Ga5PAsSb3 (Imm2)

Ga5PAsSb3 was derived from Al5PAsSb3 (Imm2; itself made from AlSb by substitution) by replacing Al by Ga.

Method
Structure relaxed by r2SCAN in our DFT code. Also run on that structure: the hybrid HSE06 (our DFT code).

Computing times, on virtual CPUs of a shared AMD EPYC server
Method | k-points | One run
r2SCAN (our DFT code) | 6×6×6 | 2.9 min on 1 CPU
PBE0 (VASP) | 3×3×3 | not given
HSE06 (our DFT code) | 3×3×3 | 96 s on 2 CPUs
One run is the wall time to compute the 10-atom cell from scratch, at fixed geometry with those k-points, plus any analysis of its bands, orbitals and charges, which differs between methods.

Spin-orbit coupling is left out of the properties listed below, though the crystal holds Sb. The formation energy's elemental references include orthorhombic P. For the thermal conductivity, force constants were fitted to randomly displaced supercells, with k-meshes of their own, for the phonons' Boltzmann equation with three-phonon, four-phonon and isotope scattering. The crystal is perfect, ordered and at its 0 K volume, and conduction and scattering by electrons are left out. With r2SCAN or PBEsol, half of about 90 measured crystals came within a fifth and nine in ten within a factor of 2, not counting the softest and most anharmonic, for which no value is given. Where a gap was too narrow for Born charges, long-range dipole forces are left out, which in tests changed a value by up to about 10%. A random alloy can conduct several times less than an ordered one, and tens of times less if its masses differ widely. A learned potential lacks long-range dipole forces, and is typically 10 to 25% from DFT.

Structure
The crystal is orthorhombic (Imm2). Its primitive cell in POSCAR format:
Ga5PAsSb3
1.0
0 -4.1813 0
-4.182 0 0
2.091 -2.0907 -14.7133
Ga P As Sb
5 1 1 3
Direct
0.0025 0.9975 0.995
0.4099 0.5901 0.1801
0.8029 0.1971 0.3942
0.1958 0.8042 0.6084
0.5889 0.4111 0.8223
0.5456 0.9544 0.9089
0.9563 0.5437 0.0873
0.3563 0.1437 0.2873
0.7493 0.7507 0.5013
0.1424 0.3576 0.7151

Stability
At 0 K, r2SCAN finds no imaginary vibration at the zone centre.

Properties
Property | r2SCAN | HSE06
Band gap (eV) | 0.50 | 0.91
Formation energy (eV/atom) | −0.286 | n/a
Volume per atom (Å³) | 25.73 | n/a
Mean lattice thermal conductivity at 300 K (W/(m K)) | 17.6 | n/a

In r2SCAN the gap is direct; the valence edge is mainly Sb p. PBE0 typically makes a semiconductor's gap 0.5 eV too wide. The hybrid PBE0 in the program VASP disagrees on the band gap, giving 1.48 eV. Local-orbital LDA in the program CP2K disagrees on the band gap, giving 0.00 eV.